Relaxed structures: Rh3CoNi12

The amount of Pt in Rh3CoNi12 was varied, by putting it in place of one Ni atom (site 2 of 5) in cells of 32 and 16 atoms. In each cell the atoms and the lattice relaxed.

Rh3CoNi12 (P4/mmm), spin-polarized, relaxed in PBEsol:
{"group": "P4/mmm", "cell": {"a": 3.542, "c": 14.145}, "sites": [["Co", "1a", 0, 0, 0], ["Ni", "1c", 0.5, 0.5, 0], ["Ni", "1d", 0.5, 0.5, 0.5], ["Ni", "2h", 0.5, 0.5, 0.2458], ["Ni", "4i", 0, 0.5, 0.1189], ["Ni", "4i", 0, 0.5, 0.3732], ["Rh", "1b", 0, 0, 0.5], ["Rh", "2g", 0, 0, 0.2469]]}

Rh3CoNi12 (P4/mmm), spin-polarized, relaxed in HSE06:
{"group": "P4/mmm", "cell": {"a": 3.631, "c": 14.248}, "sites": [["Co", "1a", 0, 0, 0], ["Ni", "1c", 0.5, 0.5, 0], ["Ni", "1d", 0.5, 0.5, 0.5], ["Ni", "2h", 0.5, 0.5, 0.2452], ["Ni", "4i", 0, 0.5, 0.1196], ["Ni", "4i", 0, 0.5, 0.3726], ["Rh", "1b", 0, 0, 0.5], ["Rh", "2g", 0, 0, 0.2445]]}

Pt substituting for Ni (site 2 of 5) in Rh3CoNi12 (P4/mmm), 4.17% Pt, spin-polarized, relaxed in r2SCAN:
{"group": "I4/mmm", "cell": {"a": 5.111, "c": 28.181}, "sites": [["Co", "4d", 0, 0.5, 0.25], ["Ni", "2a", 0, 0, 0], ["Ni", "4e", 0, 0, 0.1279], ["Ni", "4e", 0, 0, 0.2499], ["Ni", "4e", 0, 0, 0.3722], ["Ni", "16m", 0.246, 0.246, 0.065], ["Ni", "16m", 0.2499, 0.2499, 0.3086], ["Pt", "2b", 0, 0, 0.5], ["Rh", "4c", 0, 0.5, 0], ["Rh", "8g", 0, 0.5, 0.1283]]}

Pt substituting for Ni (site 2 of 5) in Rh3CoNi12 (P4/mmm), 4.17% Pt, spin-polarized, relaxed in PBEsol:
{"group": "I4/mmm", "cell": {"a": 5.06, "c": 28.149}, "sites": [["Co", "4d", 0, 0.5, 0.25], ["Ni", "2a", 0, 0, 0], ["Ni", "4e", 0, 0, 0.1282], ["Ni", "4e", 0, 0, 0.2499], ["Ni", "4e", 0, 0, 0.372], ["Ni", "16m", 0.2468, 0.2468, 0.0648], ["Ni", "16m", 0.2498, 0.2498, 0.3089], ["Pt", "2b", 0, 0, 0.5], ["Rh", "4c", 0, 0.5, 0], ["Rh", "8g", 0, 0.5, 0.1275]]}

Pt substituting for Ni (site 2 of 5) in Rh3CoNi12 (P4/mmm), 8.33% Pt, spin-polarized, relaxed in r2SCAN:
{"group": "P4/mmm", "cell": {"a": 3.646, "c": 14.043}, "sites": [["Co", "1a", 0, 0, 0], ["Ni", "1c", 0.5, 0.5, 0], ["Ni", "2h", 0.5, 0.5, 0.2423], ["Ni", "4i", 0, 0.5, 0.1161], ["Ni", "4i", 0, 0.5, 0.3672], ["Pt", "1d", 0.5, 0.5, 0.5], ["Rh", "1b", 0, 0, 0.5], ["Rh", "2g", 0, 0, 0.2416]]}

Pt substituting for Ni (site 2 of 5) in Rh3CoNi12 (P4/mmm), 8.33% Pt, spin-polarized, relaxed in PBEsol:
{"group": "P4/mmm", "cell": {"a": 3.608, "c": 14.039}, "sites": [["Co", "1a", 0, 0, 0], ["Ni", "1c", 0.5, 0.5, 0], ["Ni", "2h", 0.5, 0.5, 0.2418], ["Ni", "4i", 0, 0.5, 0.1168], ["Ni", "4i", 0, 0.5, 0.3677], ["Pt", "1d", 0.5, 0.5, 0.5], ["Rh", "1b", 0, 0, 0.5], ["Rh", "2g", 0, 0, 0.2429]]}

Pt substituting for Ni (site 2 of 5) in Rh3CoNi12 (P4/mmm), 8.33% Pt, spin-polarized, relaxed in HSE06:
{"group": "P4/mmm", "cell": {"a": 3.684, "c": 14.279}, "sites": [["Co", "1a", 0, 0, 0], ["Ni", "1c", 0.5, 0.5, 0], ["Ni", "2h", 0.5, 0.5, 0.2371], ["Ni", "4i", 0, 0.5, 0.117], ["Ni", "4i", 0, 0.5, 0.3676], ["Pt", "1d", 0.5, 0.5, 0.5], ["Rh", "1b", 0, 0, 0.5], ["Rh", "2g", 0, 0, 0.2405]]}

Pt substituting for Ni (site 2 of 5) in Rh3CoNi12 (P4/mmm), 8.33% Pt, spin-polarized, relaxed in HISS:
{"group": "P4/mmm", "cell": {"a": 3.686, "c": 14.819}, "sites": [["Co", "1a", 0, 0, 0], ["Ni", "1c", 0.5, 0.5, 0], ["Ni", "2h", 0.5, 0.5, 0.2426], ["Ni", "4i", 0, 0.5, 0.1174], ["Ni", "4i", 0, 0.5, 0.3688], ["Pt", "1d", 0.5, 0.5, 0.5], ["Rh", "1b", 0, 0, 0.5], ["Rh", "2g", 0, 0, 0.2423]]}
